Magnetic moments of LiScMn2O4 (P4/nmm)

The starting structure is that of LiPd2BiO4 (P4/nmm), with Pd replaced by Mn, and Bi replaced by Sc.

VASP relaxed the atoms and the lattice in PBE+U, with PBE PAW potentials (Li_sv, O, Sc_sv, Mn_pv), a 520 eV cutoff, Gaussian smearing of 0.05 eV, U = 3.9 eV on Mn d and 3×3×7 k-points along the computed cell's own vectors. r2SCAN was run once at that geometry, with no U, from the same starting spins. The spins are collinear and spin–orbit coupling is left out, so no moment has an orbital part. An atom's moment is the part within a sphere round it, so the atoms' moments needn't add up to the cell's. In a test, such moments on V to Ni lay typically 0.2 to 0.4 μB from measured ordered moments. In a test, a search of spin orders like the one below ended with antiparallel spins for three in four known antiferromagnets, and with parallel ones for seven in eight ferromagnets.

Computing times, on virtual CPUs of a shared server
Method | k-points | Work | Runs | Total CPU time
PBE+U (VASP) | 3×3×7 | 1 cell of 16 atoms, relaxed | 8 | 45 min
r2SCAN (VASP) | 3×3×7 | 1 cell of 16 atoms, fixed geometry | 1 | 12 min
A total includes any relaxation, mostly from another method's geometry, and further runs for band edges, spin states, other properties or references, whose cells and meshes can differ.

A machine-learned potential finds that the relaxed structure, once disturbed, distorts and gains about 311 meV per atom or more. The atoms moved far, or the cell changed much in shape, as it relaxed. So its bonds may not be those of the starting structure. The PBE+U formation energy is against the pure elements, each relaxed by the same method but with no U on Mn. It includes the fitted corrections of Wang et al. (2021) that the Materials Project uses: −0.687 eV for each O and −1.668 eV for each Mn. In a test on known compounds, such values lay typically 0.05 eV per atom from measured enthalpies, and over 0.18 in one case of ten. It doesn't show whether the crystal is stable against other compounds.

The crystal is tetragonal (P4/nmm). Its 16-atom cell in POSCAR format:
LiScMn2O4
1.0
7.7008 0 0
0 7.7008 0
0 0 3.2778
Li O Sc Mn
2 8 2 4
Direct
0 0 0.5
0.5 0.5 0.5
0.2521 0 0.7443
0 0.7479 0.2557
0.7479 0 0.7443
0.2479 0.5 0.2557
0 0.2521 0.2557
0.5 0.2479 0.7443
0.7521 0.5 0.2557
0.5 0.7521 0.7443
0 0.5 0.4852
0.5 0 0.5148
0.25 0.25 0
0.25 0.75 0
0.75 0.75 0
0.75 0.25 0

Spin moments in μB, in the same order of atoms:
PBE+U: 0.00 0.00 0.00 0.00 0.00 0.00 0.00 0.00 0.00 0.00 0.00 0.00 4.51 −4.51 4.51 −4.51
r2SCAN: 0.00 0.00 0.00 0.00 0.00 0.00 0.00 0.00 0.00 0.00 0.00 0.00 4.36 −4.36 4.36 −4.36

Net spin moment of the 16-atom cell: PBE+U gives 0.00 μB, r2SCAN gives 0.00 μB
Formation energy: PBE+U gives −2.309 eV/atom
Volume: PBE+U gives 12.15 Å³ per atom

In PBE+U the state given has antiparallel spins that cancel, and a gap at the computed k-points. Its spins started with sizes of 5 μB on Mn. The crystal was first relaxed from a start with parallel spins, and two other patterns of signs were then tried at that geometry. The lower lay 36 meV per atom of Mn below the first state, so it was relaxed in its turn and is the one given. The first had parallel spins, with a net moment of 19.63 μB for this cell. An order that wasn't tried may lie lower. The relaxation kept the symmetry of the atoms and their starting spins. Any distortions of under 0.02 Å were then averaged out.